Sr4Zr3O10 (I4/mmm)

The starting structure is a calculated one from the Alexandria database (agm005584306).

Structure relaxed by HSE06 in the program VASP. Relaxed separately: r2SCAN (VASP) and the machine-learned potential SevenNet-l3i5+D3(BJ).

Computing times, on virtual CPUs of a shared Intel Xeon server
Method | k-points | One run
HSE06 (VASP) | 3×3×3 | 20 min on 16 CPUs
r2SCAN (VASP) | 5×5×5 | 5.1 min on 2 CPUs
SCAN (VASP) | 5×5×5 | 6.7 min on 2 CPUs
TM (VASP) | 5×5×5 | 30 min on 2 CPUs
M05-2X (VASP) | 3×3×3 | 11 min on 16 CPUs
SevenNet-l3i5+D3(BJ) | n/a | under 1 s on 1 CPU
One run is the wall time to compute the 17-atom cell from scratch, at fixed geometry with those k-points, plus any analysis of its bands, orbitals and charges, which differs between methods. Semilocal runs correct the energies, forces and stresses of HSE06 (VASP) for a coarse k-mesh, and a single run's time leaves them out.

A machine-learned potential finds that this structure, once disturbed, distorts and gains at least 17 meV per atom. The HSE06 k-mesh is coarse, which can put its gap about 0.1 eV off.

The crystal is tetragonal (I4/mmm). Its primitive cell in fractional coordinates:
a, b, c = 4.136, 4.136, 14.892 Å; α, β, γ = 97.98°, 82.02°, 90°
O 0.5 0 0
O 0 0.5 0
O 0.0709 0.9291 0.8582
O 0.9291 0.0709 0.1418
O 0.2135 0.7865 0.573
O 0.7865 0.2135 0.427
O 0.6413 0.8587 0.7173
O 0.3587 0.1413 0.2827
O 0.1413 0.3587 0.7173
O 0.8587 0.6413 0.2827
Sr 0.2957 0.7043 0.4086
Sr 0.7043 0.2957 0.5914
Sr 0.4302 0.5698 0.1396
Sr 0.5698 0.4302 0.8604
Zr 0 0 0
Zr 0.1427 0.8572 0.7145
Zr 0.8572 0.1427 0.2855

At 0 K, SevenNet-l3i5+D3(BJ) finds it unstable, with imaginary vibration at the zone centre (down to 67i cm⁻¹).

Method | Band gap (eV) | Formation energy (eV/atom) | Volume per atom (Å³) | Harmonic-mean electron mass (m_e)
HSE06 | 4.81 | −3.356 | 14.69 | n/a
r2SCAN | 3.79 | −3.532 | 14.79 | 0.537
SevenNet-l3i5+D3(BJ) | n/a | −3.228 | 15.00 | n/a

In HSE06 the gap is indirect; the conduction edge is mainly Zr d. M05-2X typically makes a semiconductor's gap 2.1 eV too wide. The hybrid M05-2X in the program VASP disagrees on the band gap, giving 8.22 eV.